Relaxed structures: ScHf4N5

A uniaxial stress strained ScHf4N5 along [110]. Positive strain is tensile. Indices refer to the conventional cell of the ordered crystal (I4/m). On the cubic axes of the simpler crystal in which Sc and Hf aren't told apart, [110] is of the type <210>. The atoms and the rest of the lattice relaxed, so that the only stress is the imposed one.

ScHf4N5 (I4/m), -1% uniaxial strain along [110], relaxed in PBE (VASP):
{"group": "C2/m", "cell": {"a": 10.03, "b": 4.527, "c": 7.13, "beta": 134.55}, "sites": [["Hf", "4i", 0.1019, 0.5, 0.4009], ["Hf", "4i", 0.2012, 0, 0.8033], ["N", "2b", 0, 0.5, 0], ["N", "4i", 0.0991, 0, 0.4002], ["N", "4i", 0.199, 0.5, 0.7981], ["Sc", "2a", 0, 0, 0]]}

ScHf4N5 (I4/m), -2% uniaxial strain along [110], relaxed in PBE (VASP):
{"group": "C2/m", "cell": {"a": 9.928, "b": 4.533, "c": 7.096, "beta": 134.09}, "sites": [["Hf", "4i", 0.1018, 0.5, 0.4009], ["Hf", "4i", 0.2012, 0, 0.8033], ["N", "2b", 0, 0.5, 0], ["N", "4i", 0.099, 0, 0.4002], ["N", "4i", 0.1993, 0.5, 0.7984], ["Sc", "2a", 0, 0, 0]]}

ScHf4N5 (I4/m), -3% uniaxial strain along [110], relaxed in PBE (VASP):
{"group": "C2/m", "cell": {"a": 9.827, "b": 4.539, "c": 7.063, "beta": 133.61}, "sites": [["Hf", "4i", 0.1017, 0.5, 0.4009], ["Hf", "4i", 0.2012, 0, 0.8034], ["N", "2b", 0, 0.5, 0], ["N", "4i", 0.099, 0, 0.4001], ["N", "4i", 0.1995, 0.5, 0.7987], ["Sc", "2a", 0, 0, 0]]}

ScHf4N5 (I4/m), -3% uniaxial strain along [110], other dimensions held, relaxed in PBE (VASP):
{"group": "C2/m", "cell": {"a": 9.827, "b": 4.521, "c": 7.057, "beta": 134.13}, "sites": [["Hf", "4i", 0.1021, 0.5, 0.8033], ["Hf", "4i", 0.2009, 0, 0.5992], ["N", "2b", 0, 0.5, 0], ["N", "4i", 0.099, 0, 0.7987], ["N", "4i", 0.1991, 0.5, 0.6001], ["Sc", "2a", 0, 0, 0]]}
